Tetragonal ZrRuNiSi2 from first principles

The starting structure is that of Co2HfSi2 (I4/mmm), with Co replaced by equal parts of Ru and Ni and Hf replaced by Zr in one ordered arrangement.

Structure relaxed by PBE in a DFT program. Relaxed separately: the machine-learned potential SevenNet-0.

Computing times, on virtual CPUs of a shared Intel Xeon (Granite Rapids) server
Method | k-points | One run
PBE | 9×9×9 | 69 s on 1 CPU
r2SCAN+rVV10 | 9×9×9 | 64 s on 1 CPU
SevenNet-0 | n/a | under 1 s on 1 CPU
One run is the wall time to compute the 5-atom cell from scratch, at fixed geometry with those k-points, plus any analysis of its bands, orbitals and charges, which differs between methods.

The density of states is a broadened average over interpolated bands, and can be 20% or more from the value at the Fermi level itself. The properties listed below are for a state with no moment on Ni.

Property | Method and value
Formation energy (eV/atom) | PBE gives −0.789, SevenNet-0 gives −0.809
Volume per atom (Å³) | PBE gives 14.70, SevenNet-0 gives 14.82
Bulk modulus (GPa) | PBE gives 183, SevenNet-0 gives 171
Density of states at E_F (states/eV per atom) | PBE gives 0.49
Shear modulus (GPa) | PBE gives 94, SevenNet-0 gives 42
Highest phonon at Γ (cm⁻¹) | PBE gives 508, SevenNet-0 gives 475

It has no band gap in PBE, and the states at the Fermi level are mainly Zr d and Ru d.

At 0 K, PBE finds no imaginary vibration at the zone centre.

data_ZrRuNiSi2
_symmetry_space_group_name_H-M 'I-4m2'
_symmetry_Int_Tables_number 119
_cell_length_a 3.837
_cell_length_b 3.837
_cell_length_c 9.981
_cell_angle_alpha 90
_cell_angle_beta 90
_cell_angle_gamma 90
loop_
_atom_site_label
_atom_site_fract_x
_atom_site_fract_y
_atom_site_fract_z
Si1 0 0 0.3828
Ni1 0.5 0 0.25
Zr1 0 0 0
Ru1 0 0.5 0.25